Relaxed structures: AgGaTe2

In AgGaTe2, a fraction x of the Ga atoms was replaced by In. Every composition used one cell of 12 atoms with 3 of these sites, and the atoms and the lattice relaxed.

AgGaTe2 (C2), relaxed in r2SCAN (our DFT code):
{"group": "C2", "cell": {"a": 6.126, "b": 6.121, "c": 6.554, "beta": 90.03}, "sites": [["Ag", "2a", 0, 0.0005, 0], ["Ga", "2b", 0, 0.4996, 0.5], ["Te", "4c", 0.2497, 0.75, 0.7372]]}

AgGaTe2 (C2), relaxed in PBEsol (our DFT code):
{"group": "C2", "cell": {"a": 6.125, "b": 6.117, "c": 6.392, "beta": 90.03}, "sites": [["Ag", "2a", 0, 0.0001, 0], ["Ga", "2b", 0, 0.4998, 0.5], ["Te", "4c", 0.25, 0.75, 0.7427]]}

AgGaTe2 (C2), relaxed in BEEF-vdW (VASP):
{"group": "C2", "cell": {"a": 6.261, "b": 6.249, "c": 6.67, "beta": 90.03}, "sites": [["Ag", "2a", 0, 0.0002, 0], ["Ga", "2b", 0, 0.4998, 0.5], ["Te", "4c", 0.2499, 0.75, 0.7376]]}

AgGaTe2 (C2), relaxed in r2SCAN+D3(BJ)-ATM (our DFT code):
{"group": "C2", "cell": {"a": 6.095, "b": 6.089, "c": 6.527, "beta": 90.02}, "sites": [["Ag", "2a", 0, 0.0005, 0], ["Ga", "2b", 0, 0.4995, 0.5], ["Te", "4c", 0.2497, 0.75, 0.7374]]}

Ag3InGa2Te6 (C2), relaxed in PBEsol (our DFT code):
{"group": "C2", "cell": {"a": 14.227, "b": 6.214, "c": 8.926, "beta": 109.95}, "sites": [["Ag", "2b", 0, 0.3305, 0.5], ["Ag", "4c", 0.1669, 0.8352, 0.8287], ["Ga", "4c", 0.1691, 0.8334, 0.3384], ["In", "2a", 0, 0.3325, 0], ["Te", "4c", 0.0042, 0.5969, 0.2597], ["Te", "4c", 0.1689, 0.0858, 0.5796], ["Te", "4c", 0.1722, 0.0672, 0.0911]]}

Ag3InGa2Te6 (C2), relaxed in BEEF-vdW (VASP):
{"group": "C2", "cell": {"a": 14.786, "b": 6.359, "c": 9.222, "beta": 110.94}, "sites": [["Ag", "2b", 0, 0.3304, 0.5], ["Ag", "4c", 0.1673, 0.8349, 0.8285], ["Ga", "4c", 0.1689, 0.8335, 0.3386], ["In", "2a", 0, 0.3328, 0], ["Te", "4c", 0.0059, 0.5974, 0.2581], ["Te", "4c", 0.1703, 0.0666, 0.093], ["Te", "4c", 0.1707, 0.086, 0.5778]]}

Ag3InGa2Te6 (C2), relaxed in r2SCAN+D3(BJ)-ATM (our DFT code):
{"group": "C2", "cell": {"a": 14.44, "b": 6.198, "c": 9.001, "beta": 111.06}, "sites": [["Ag", "2b", 0, 0.3296, 0.5], ["Ag", "4c", 0.1668, 0.8357, 0.8285], ["Ga", "4c", 0.1693, 0.8333, 0.3386], ["In", "2a", 0, 0.3327, 0], ["Te", "4c", 0.0061, 0.5974, 0.2585], ["Te", "4c", 0.1706, 0.0857, 0.5778], ["Te", "4c", 0.1707, 0.0669, 0.0932]]}

Ag3InGa2Te6 (C2), relaxed in optB88-vdW (CP2K):
{"group": "C2", "cell": {"a": 14.734, "b": 6.334, "c": 9.202, "beta": 110.88}, "sites": [["Ag", "2b", 0, 0.3298, 0.5], ["Ag", "4c", 0.1674, 0.8352, 0.8287], ["Ga", "4c", 0.1683, 0.8338, 0.3386], ["In", "2a", 0, 0.3328, 0], ["Te", "4c", 0.0049, 0.5965, 0.2583], ["Te", "4c", 0.1704, 0.0864, 0.5788], ["Te", "4c", 0.1706, 0.0668, 0.0923]]}

Ag3In2GaTe6 (C2), relaxed in PBEsol (our DFT code):
{"group": "C2", "cell": {"a": 14.308, "b": 6.306, "c": 9.005, "beta": 109.4}, "sites": [["Ag", "2a", 0, 0.0031, 0], ["Ag", "4c", 0.1661, 0.499, 0.3388], ["Ga", "2b", 0, 0.0003, 0.5], ["In", "4c", 0.1645, 0.4994, 0.8283], ["Te", "4c", 0.0054, 0.237, 0.2586], ["Te", "4c", 0.163, 0.7468, 0.0881], ["Te", "4c", 0.163, 0.7661, 0.5754]]}

Ag3In2GaTe6 (C2), relaxed in r2SCAN+D3(BJ)-ATM (our DFT code):
{"group": "C2", "cell": {"a": 14.503, "b": 6.3, "c": 9.08, "beta": 110.3}, "sites": [["Ag", "2a", 0, 0.0039, 0], ["Ag", "4c", 0.1662, 0.4986, 0.339], ["Ga", "2b", 0, 0.0002, 0.5], ["In", "4c", 0.1644, 0.4995, 0.8281], ["Te", "4c", 0.0038, 0.2366, 0.2606], ["Te", "4c", 0.1611, 0.7663, 0.5767], ["Te", "4c", 0.1646, 0.7469, 0.0865]]}

AgInTe2 (C2), relaxed in r2SCAN (our DFT code):
{"group": "C2", "cell": {"a": 6.43, "b": 6.425, "c": 6.595, "beta": 90.02}, "sites": [["Ag", "2a", 0, 0.9999, 0], ["In", "2b", 0, 0.5001, 0.5], ["Te", "4c", 0.2499, 0.25, 0.244]]}

AgInTe2 (C2), relaxed in PBEsol (our DFT code):
{"group": "C2", "cell": {"a": 6.397, "b": 6.386, "c": 6.465, "beta": 90.04}, "sites": [["Ag", "2a", 0, 0.9997, 0], ["In", "2b", 0, 0.5002, 0.5], ["Te", "4c", 0.2498, 0.2501, 0.2386]]}

AgInTe2 (C2), relaxed in r2SCAN+D3(BJ)-ATM (our DFT code):
{"group": "C2", "cell": {"a": 6.398, "b": 6.393, "c": 6.563, "beta": 90.02}, "sites": [["Ag", "2a", 0, 0.9999, 0], ["In", "2b", 0, 0.5001, 0.5], ["Te", "4c", 0.2499, 0.25, 0.2436]]}

AgInTe2 (C2), relaxed in optB88-vdW (CP2K):
{"group": "C2", "cell": {"a": 6.532, "b": 6.522, "c": 6.695, "beta": 90.03}, "sites": [["Ag", "2a", 0, 0.9998, 0], ["In", "2b", 0, 0.5001, 0.5], ["Te", "4c", 0.2498, 0.25, 0.2428]]}
